Crystal record: Pd9InPb2 (P-3m1)

Pd9InPb2 was built from Pd3Sn (Pm-3m) by replacing 66.7% of the Sn by Pb in an ordered pattern, then replacing Sn by In.

VASP relaxed the cell in r2SCAN, with PBE PAW potentials (Pd, In_d, Pb_d), a 500 eV cutoff, Gaussian smearing of 0.1 eV. A copy was also relaxed with PBEsol (VASP) and the machine-learned potential PET-OMat-S.

Computing times, on virtual CPUs of a shared Intel Xeon server
Method | k-points | One run
r2SCAN (VASP) | 6×6×5 | 4.7 min on 2 CPUs
PBEsol (VASP) | 6×6×5 | 2.5 min on 2 CPUs
mBEEF (VASP) | 6×6×5 | 5 min on 2 CPUs
PET-OMat-S | n/a | under 1 s on 1 CPU
One run is the wall time to compute the 12-atom cell from scratch, at fixed geometry with those k-points, plus any analysis of its bands, orbitals and charges, which differs between methods.

The density of states is a broadened average over interpolated bands, and can be 20% or more from the value at the Fermi level itself.

Trigonal, P-3m1 (No. 164), with a = 5.729 Å, c = 7.028 Å
Pd 6i (0.3303, 0.1651, 0.170), 3f (0, 1/2, 1/2)
Pb 2d (1/3, 2/3, 0.165)
In 1b (0, 0, 1/2)

Property | Method and value
Formation energy (eV/atom) | r2SCAN gives −0.361, PBEsol gives −0.342, PET-OMat-S gives −0.345
Volume per atom (Å³) | r2SCAN gives 16.65, PBEsol gives 16.19, PET-OMat-S gives 17.09
Bulk modulus (GPa) | PET-OMat-S gives 129
Density of states within 0.4 eV of E_F (states/eV per atom) | r2SCAN gives 0.64, PBEsol gives 0.66

It has no band gap in r2SCAN, and the states at the Fermi level are mainly Pd d.

At 0 K, PET-OMat-S finds no imaginary vibration in a supercell of 48 atoms.